Computed properties of MgZn5Se2Te4 (P3m1)

This crystal was built from HgZn5Se2Te4 (P3m1; itself made from ZnTe by substitution) by replacing Hg by Mg.

How was it computed?
Our DFT code relaxed the cell in r2SCAN, with our DFT code's soft PAW datasets, plane waves to 500 eV, Gaussian smearing of 0.02 eV. That geometry also served for the hybrid HSE06 (VASP).

Computing times, on virtual CPUs of a shared AMD EPYC server
Method | k-points | One run
r2SCAN (our DFT code) | 7×7×1 | 68 s on 1 CPU
HSE06 (VASP) | 4×4×1 | not given
DD-RSH-CAM (our DFT code) | 4×4×1 | 93 s on 2 CPUs
One run is the wall time to compute the 12-atom cell from scratch, at fixed geometry with those k-points, plus any analysis of its bands, orbitals and charges, which differs between methods. One run of DD-RSH-CAM (our DFT code) leaves out the run for its permittivity.

Spin-orbit coupling is left out of the properties listed below, though the crystal holds Te. For the thermal conductivity, force constants were fitted to randomly displaced supercells, with k-meshes of their own, for the phonons' Boltzmann equation with three-phonon, four-phonon and isotope scattering. The crystal is perfect, ordered and at its 0 K volume, and conduction and scattering by electrons are left out. With r2SCAN or PBEsol, half of about 90 measured crystals came within a fifth and nine in ten within a factor of 2, not counting the softest and most anharmonic, for which no value is given. A random alloy can conduct several times less than an ordered one, and tens of times less if its masses differ widely. A learned potential lacks long-range dipole forces, and is typically 10 to 25% from DFT.

Where are the atoms?
The crystal is trigonal (P3m1). Its primitive cell in POSCAR format:
MgZn5Se2Te4
1.0
4.2509 0 0
-2.1255 3.6814 0
0 0 20.9345
Zn Se Te Mg
5 2 4 1
Direct
0.6667 0.3333 0.0029
0.6667 0.3333 0.3379
0 0 0.5088
0.6667 0.3333 0.6604
0 0 0.8316
0.6667 0.3333 0.1205
0 0 0.6267
0 0 0.2929
0.6667 0.3333 0.4643
0.6667 0.3333 0.7874
0 0 0.9582
0 0 0.1585

What does the calculation predict?
Property | Method and value
Band gap (eV) | r2SCAN gives 1.27, HSE06 gives 1.73
Formation energy (eV/atom) | r2SCAN gives −0.734
Volume per atom (Å³) | r2SCAN gives 27.30
Mean lattice thermal conductivity at 300 K (W/(m K)) | r2SCAN gives 9.21

In r2SCAN the gap is direct; the valence edge is mainly Te p; the conduction edge is mainly Zn s. PBEsol in our DFT code disagrees on the band gap, giving 0.77 eV.

What is known of its stability?
At 0 K, r2SCAN finds no imaginary vibration at the zone centre, though PBEsol in our DFT code finds a vibration that is very soft or unstable.